Relaxed structures: SnWS2Se2

Hydrostatic pressure was applied to SnWS2Se2. The atoms and the lattice relaxed at each pressure.

SnWS2Se2 (P2/m), at 1 GPa, relaxed in rev-vdW-DF2 (VASP):
{"group": "P2/m", "cell": {"a": 5.603, "b": 3.467, "c": 6.77, "beta": 93.49}, "sites": [["S", "2m", 0.2412, 0, 0.3546], ["Se", "2n", 0.2877, 0.5, 0.7987], ["Sn", "1a", 0, 0, 0], ["W", "1f", 0, 0.5, 0.5]]}

SnWS2Se2 (P2/m), at 2 GPa, relaxed in rev-vdW-DF2 (VASP):
{"group": "P2/m", "cell": {"a": 5.517, "b": 3.451, "c": 6.755, "beta": 93.66}, "sites": [["S", "2m", 0.2451, 0, 0.3547], ["Se", "2n", 0.292, 0.5, 0.7992], ["Sn", "1a", 0, 0, 0], ["W", "1f", 0, 0.5, 0.5]]}

SnWS2Se2 (P2/m), at 4 GPa, relaxed in rev-vdW-DF2 (VASP):
{"group": "P2/m", "cell": {"a": 5.396, "b": 3.42, "c": 6.728, "beta": 93.92}, "sites": [["S", "2m", 0.2509, 0, 0.3545], ["Se", "2n", 0.2985, 0.5, 0.7999], ["Sn", "1a", 0, 0, 0], ["W", "1f", 0, 0.5, 0.5]]}
